NaNbOH3 (P-1)

This crystal was modelled from LiNbOH3 (P-1; itself made from LiVOF3 by substitution) by replacing Li by Na.

Method
We optimised the atoms and lattice with plane-wave PBE, keeping the symmetry. For comparison we relaxed it with the machine-learned potential SevenNet-l3i5.

Computing times, on virtual CPUs of a shared Intel Xeon (Granite Rapids) server
Method | k-points | One run
PBE | 7×7×6 | 82 s on 1 CPU
r2SCAN | 7×7×6 | 4.6 min on 1 CPU
SevenNet-l3i5 | n/a | under 1 s on 1 CPU
One run is the wall time to compute the 12-atom cell from scratch, at fixed geometry with those k-points, plus any analysis of its bands, orbitals and charges, which differs between methods.

A machine-learned potential finds that this structure, once disturbed, distorts and gains at least 120 meV per atom. The density of states is a broadened average over interpolated bands, and can be 20% or more from the value at the Fermi level itself.

Structure
Triclinic, P-1 (No. 2), with a = 4.869 Å, b = 5.146 Å, c = 5.886 Å, α = 78.7°, β = 88.8°, γ = 81.9°
H 2i (0.758, 0.217, 0.174), 2i (0.384, 0.416, 0.313), 2i (0.125, 0.908, 0.313)
Na 1g (0, 1/2, 1/2), 1f (1/2, 0, 1/2)
O 2i (0.255, 0.262, 0.923)
Nb 1a (0, 0, 0), 1e (1/2, 1/2, 0)

Properties
Formation energy (eV/atom): PBE gives −0.591, SevenNet-l3i5 gives −0.594
Volume per atom (Å³): PBE gives 11.93, SevenNet-l3i5 gives 11.90
Bulk modulus (GPa): SevenNet-l3i5 gives 31
Density of states within 0.4 eV of E_F (states/eV per atom): PBE gives 0.17

It has no band gap in PBE, and the states at the Fermi level are mainly Nb d.

Stability
At 0 K, SevenNet-l3i5 finds it unstable, with imaginary vibration at the zone centre (down to 144i cm⁻¹).